Crystal record: Pr11Mn4Hg9 (Cmmm)

The starting structure is that of Ce11Ni4In9 (Cmmm), with Ce replaced by Pr, Ni replaced by Mn, and In replaced by Hg.

Method
VASP relaxed the atoms and the lattice in PBE, with PBE PAW potentials (Mn_pv, Pr_3, Hg), a 520 eV cutoff, Gaussian smearing of 0.1 eV and 2×2×7 k-points along the computed cell's own vectors. The spins are collinear and spin–orbit coupling is left out, so no moment has an orbital part. An atom's moment is the part within a sphere round it, so the atoms' moments needn't add up to the cell's. In a test, such moments on V to Ni lay typically 0.2 to 0.4 μB from measured ordered moments. In a test, a search of spin orders like the one below ended with antiparallel spins for three in four known antiferromagnets, and with parallel ones for seven in eight ferromagnets.

Computing times, on virtual CPUs of a shared server
Method | k-points | Work | Runs | Total CPU time
PBE (VASP) | 2×2×7 | 1 cell of 24 atoms, relaxed | 7 | 11 h
A total includes any relaxation, mostly from another method's geometry, and further runs for band edges, spin states, other properties or references, whose cells and meshes can differ.

The 4f electrons of Pr are frozen in the core, as in Pr³⁺, so no computed moment includes theirs. By Hund's rules the free ion has 3.2 μB, from spin and orbit together, and a crystal's field can lower that. The PBE formation energy is against the pure elements, each relaxed by the same method, and has no fitted corrections. In a test on known compounds, such values lay typically 0.05 eV per atom from measured enthalpies, and over 0.18 in one case of ten. It doesn't show whether the crystal is stable against other compounds.

Structure
The crystal is orthorhombic (Cmmm). Its 24-atom cell in fractional coordinates:
a, b, c = 13.433, 13.433, 3.846 Å; α, β, γ = 90°, 90°, 112.71°
Mn 0.4503 0.2563 0.5
Mn 0.5497 0.7437 0.5
Mn 0.2563 0.4503 0.5
Mn 0.7437 0.5497 0.5
Pr 0.4124 0.0715 0
Pr 0.5876 0.9285 0
Pr 0.0715 0.4124 0
Pr 0.9285 0.5876 0
Pr 0.17 0.83 0
Pr 0.83 0.17 0
Pr 0.3701 0.6299 0
Pr 0.6299 0.3701 0
Pr 0.2977 0.2977 0
Pr 0.7023 0.7023 0
Pr 0 0 0
Hg 0.3737 0.84 0.5
Hg 0.6263 0.16 0.5
Hg 0.84 0.3737 0.5
Hg 0.16 0.6263 0.5
Hg 0.2171 0.0712 0.5
Hg 0.7829 0.9288 0.5
Hg 0.0712 0.2171 0.5
Hg 0.9288 0.7829 0.5
Hg 0.5 0.5 0.5

Spin moments in μB, without the 4f electrons of Pr, in the same order of atoms:
PBE: 3.27 3.27 3.27 3.27 −0.15 −0.15 −0.15 −0.15 −0.01 −0.01 −0.19 −0.19 −0.19 −0.19 −0.03 −0.01 −0.01 −0.01 −0.01 −0.01 −0.01 −0.01 −0.01 −0.04

Results
Net spin moment of the 24-atom cell, without the 4f electrons of Pr: PBE gives 10.70 μB
Formation energy: PBE gives −0.214 eV/atom
Volume: PBE gives 26.67 Å³ per atom

In PBE the state given has parallel spins, and no gap or one of under 0.1 eV. Its spins started with sizes of 4 μB on Mn. The crystal was first relaxed from a start with parallel spins, and two other patterns of signs were then tried at that geometry. The first state is the one given. The nearest other had antiparallel spins that cancel, and lay 43 meV per atom of Mn above it. An order that wasn't tried may lie lower. The relaxation kept the symmetry of the atoms and their starting spins. Any distortions of under 0.02 Å were then averaged out.